Relaxed structures: NaTaN2

One point defect at a time was put into NaTaN2: N vacancy; Na vacancy; Ta interstitial. The perfect cell has 32 atoms. Its lattice was held, and the atoms relaxed.

A neutral N vacancy in NaTaN2 (I-42d), 32-atom cell, spin-polarized, relaxed in r2SCAN:
{"group": "C2", "cell": {"a": 10.666, "b": 10.666, "c": 10.271, "beta": 121.28}, "sites": [["N", "2a", 0, 0.0058, 0], ["N", "2a", 0, 0.5238, 0], ["N", "2b", 0, 0.2684, 0.5], ["N", "4c", 0.0755, 0.8172, 0.2747], ["N", "4c", 0.0818, 0.314, 0.2481], ["N", "4c", 0.0843, 0.5614, 0.7506], ["N", "4c", 0.0871, 0.0698, 0.7552], ["N", "4c", 0.2485, 0.354, 0.0022], ["N", "4c", 0.2489, 0.6043, 0.5044], ["Na", "4c", 0.1843, 0.6923, 0.1351], ["Na", "4c", 0.1846, 0.1836, 0.1184], ["Na", "4c", 0.1896, 0.4353, 0.626], ["Na", "4c", 0.1922, 0.942, 0.6257], ["Ta", "4c", 0.0583, 0.6782, 0.3885], ["Ta", "4c", 0.0625, 0.1893, 0.3732], ["Ta", "4c", 0.0633, 0.4386, 0.8773], ["Ta", "4c", 0.0642, 0.936, 0.8694]]}

A neutral N vacancy in NaTaN2 (I-42d), 32-atom cell, spin-polarized, relaxed in PBEsol:
{"group": "C2", "cell": {"a": 10.642, "b": 10.642, "c": 10.264, "beta": 121.23}, "sites": [["N", "2a", 0, 0.006, 0], ["N", "2a", 0, 0.5244, 0], ["N", "2b", 0, 0.2682, 0.5], ["N", "4c", 0.0757, 0.8178, 0.2766], ["N", "4c", 0.082, 0.3139, 0.2477], ["N", "4c", 0.083, 0.5607, 0.7481], ["N", "4c", 0.0886, 0.0702, 0.7567], ["N", "4c", 0.2484, 0.3541, 0.0014], ["N", "4c", 0.2495, 0.6037, 0.505], ["Na", "4c", 0.1841, 0.6924, 0.1352], ["Na", "4c", 0.1858, 0.1838, 0.1201], ["Na", "4c", 0.1894, 0.4347, 0.625], ["Na", "4c", 0.1919, 0.9414, 0.6258], ["Ta", "4c", 0.0591, 0.6788, 0.3887], ["Ta", "4c", 0.0621, 0.1891, 0.3726], ["Ta", "4c", 0.0629, 0.4388, 0.8768], ["Ta", "4c", 0.0646, 0.9362, 0.8697]]}

A neutral N vacancy in NaTaN2 (I-42d), 32-atom cell, spin-polarized, relaxed in r2SCAN+D3(BJ)-ATM:
{"group": "C2", "cell": {"a": 10.624, "b": 10.624, "c": 10.228, "beta": 121.29}, "sites": [["N", "2a", 0, 0.007, 0], ["N", "2a", 0, 0.5252, 0], ["N", "2b", 0, 0.2698, 0.5], ["N", "4c", 0.0767, 0.8175, 0.2753], ["N", "4c", 0.083, 0.314, 0.2479], ["N", "4c", 0.0855, 0.5614, 0.7506], ["N", "4c", 0.0884, 0.0699, 0.7552], ["N", "4c", 0.2485, 0.3529, 0.0021], ["N", "4c", 0.2491, 0.6032, 0.5043], ["Na", "4c", 0.1841, 0.6927, 0.1357], ["Na", "4c", 0.1842, 0.1835, 0.118], ["Na", "4c", 0.1897, 0.4353, 0.6263], ["Na", "4c", 0.1915, 0.9414, 0.625], ["Ta", "4c", 0.0583, 0.6782, 0.3887], ["Ta", "4c", 0.0625, 0.1894, 0.3732], ["Ta", "4c", 0.0633, 0.4387, 0.8773], ["Ta", "4c", 0.0642, 0.9361, 0.8693]]}

A neutral Na vacancy in NaTaN2 (I-42d), 32-atom cell, spin-polarized, relaxed in r2SCAN:
{"group": "I-4", "cell": {"a": 7.542, "c": 17.555}, "sites": [["N", "8g", 0.0414, 0.3029, 0.5661], ["N", "8g", 0.0434, 0.2912, 0.0622], ["N", "8g", 0.0438, 0.7919, 0.3113], ["N", "8g", 0.0439, 0.7932, 0.8125], ["Na", "2a", 0, 0, 0], ["Na", "2c", 0, 0.5, 0.25], ["Na", "2d", 0, 0.5, 0.75], ["Na", "8g", 0.2445, 0.2455, 0.3776], ["Ta", "4e", 0, 0, 0.2498], ["Ta", "4f", 0, 0.5, 0.0004], ["Ta", "8g", 0.2495, 0.7502, 0.3747]]}

A neutral Na vacancy in NaTaN2 (I-42d), 32-atom cell, spin-polarized, relaxed in PBEsol:
{"group": "I-4", "cell": {"a": 7.525, "c": 17.553}, "sites": [["N", "8g", 0.0416, 0.3013, 0.5658], ["N", "8g", 0.0432, 0.7929, 0.8128], ["N", "8g", 0.0433, 0.2911, 0.0619], ["N", "8g", 0.0437, 0.7918, 0.3112], ["Na", "2a", 0, 0, 0], ["Na", "2c", 0, 0.5, 0.25], ["Na", "2d", 0, 0.5, 0.75], ["Na", "8g", 0.2432, 0.2451, 0.3785], ["Ta", "4e", 0, 0, 0.2495], ["Ta", "4f", 0, 0.5, 0.5001], ["Ta", "8g", 0.2493, 0.7504, 0.375]]}

A neutral Na vacancy in NaTaN2 (I-42d), 32-atom cell, spin-polarized, relaxed in r2SCAN+D3(BJ)-ATM:
{"group": "I-4", "cell": {"a": 7.512, "c": 17.482}, "sites": [["N", "8g", 0.0401, 0.3012, 0.5659], ["N", "8g", 0.0421, 0.2901, 0.0623], ["N", "8g", 0.0427, 0.7919, 0.8126], ["N", "8g", 0.0427, 0.7908, 0.3113], ["Na", "2a", 0, 0, 0], ["Na", "2c", 0, 0.5, 0.25], ["Na", "2d", 0, 0.5, 0.75], ["Na", "8g", 0.2446, 0.2459, 0.3774], ["Ta", "4e", 0, 0, 0.2497], ["Ta", "4f", 0, 0.5, 0.0005], ["Ta", "8g", 0.2494, 0.7504, 0.3748]]}

A neutral Ta interstitial in NaTaN2 (I-42d), 32-atom cell, spin-polarized, relaxed in r2SCAN:
33
Lattice="5.3328 -5.3328 0 5.3328 5.3328 0 0 5.3328 8.7777" pbc="T T T"
Ta 8.11 -2.528 0.036
Ta 7.807 2.581 0.036
Ta 5.292 -2.64 0.415
N 3.56 1.411 1.077
N 7.024 3.975 1.077
N 6.657 -1.375 1.151
N 9.26 1.429 1.151
Ta 7.959 0.027 1.92
Ta 2.626 0.027 2.101
Na 5.292 2.693 2.224
N 6.663 0.87 3.141
N 3.922 4.516 3.141
Na 5.292 -2.64 3.199
N 3.909 -0.808 3.258
N 1.343 0.861 3.258
Na 7.877 2.647 4.248
Na 2.708 2.739 4.248
Ta 5.319 0.077 4.258
Ta 5.266 5.309 4.258
N 0.848 4.001 5.285
N 4.404 6.718 5.285
N 4.406 1.381 5.358
N 6.179 4.005 5.358
Ta 5.292 2.693 6.411
Na 7.959 5.359 6.357
Ta 5.292 8.026 6.409
Na 2.626 5.359 6.608
N 9.285 3.565 7.49
N 6.633 7.153 7.49
N 6.542 1.867 7.829
N 4.042 3.519 7.829
Na 5.293 5.644 8.72
Na 5.291 10.408 8.72

A neutral Ta interstitial in NaTaN2 (I-42d), 32-atom cell, spin-polarized, relaxed in PBEsol:
33
Lattice="5.3208 -5.3208 0 5.3208 5.3208 0 0 5.3208 8.7766" pbc="T T T"
Ta 8.082 -2.536 0.032
Ta 7.8 2.589 0.032
Ta 5.28 -2.634 0.409
N 6.661 -1.372 1.136
N 3.559 1.407 1.079
N 9.221 1.425 1.136
N 7.002 3.967 1.079
Ta 7.941 0.027 1.924
Ta 2.62 0.027 2.099
Na 5.28 2.687 2.218
N 6.653 0.871 3.132
N 3.908 4.503 3.132
Na 5.28 -2.634 3.198
N 3.899 -0.804 3.267
N 1.341 0.857 3.267
Ta 5.307 0.08 4.263
Na 7.858 2.642 4.254
Na 2.703 2.732 4.254
Ta 5.254 5.294 4.263
N 0.849 3.997 5.292
N 4.391 6.697 5.292
N 4.389 1.379 5.36
N 6.172 3.995 5.36
Ta 5.28 2.687 6.413
Na 7.941 5.347 6.373
Ta 5.28 8.008 6.413
Na 2.62 5.347 6.591
N 9.265 3.559 7.501
N 6.617 7.136 7.501
N 6.536 1.868 7.815
N 4.025 3.506 7.815
Na 5.278 5.634 8.717
Na 5.283 10.382 8.717

A neutral Ta interstitial in NaTaN2 (I-42d), 32-atom cell, spin-polarized, relaxed in r2SCAN+D3(BJ)-ATM:
33
Lattice="5.3118 -5.3118 0 5.3118 5.3118 0 0 5.3118 8.7408" pbc="T T T"
Ta 8.081 -2.516 0.034
Ta 7.774 2.569 0.034
Ta 5.272 -2.629 0.417
N 3.561 1.405 1.069
N 6.983 3.96 1.069
N 6.633 -1.369 1.153
N 9.222 1.422 1.153
Ta 7.927 0.027 1.922
Ta 2.616 0.027 2.086
Na 5.272 2.682 2.216
N 6.638 0.883 3.134
N 3.905 4.482 3.134
Na 5.272 -2.629 3.186
N 3.892 -0.814 3.243
N 1.339 0.867 3.243
Ta 5.297 0.078 4.242
Na 7.849 2.643 4.232
Na 2.695 2.721 4.232
Ta 5.247 5.287 4.242
N 4.375 1.374 5.339
N 0.858 3.986 5.263
N 6.168 3.991 5.339
N 4.374 6.691 5.263
Na 7.927 5.338 6.331
Ta 5.272 2.682 6.386
Ta 5.272 7.994 6.381
Na 2.616 5.338 6.579
N 9.249 3.568 7.455
N 6.606 7.109 7.455
N 6.522 1.849 7.793
N 4.021 3.516 7.793
Na 5.271 5.612 8.671
Na 5.272 10.376 8.671
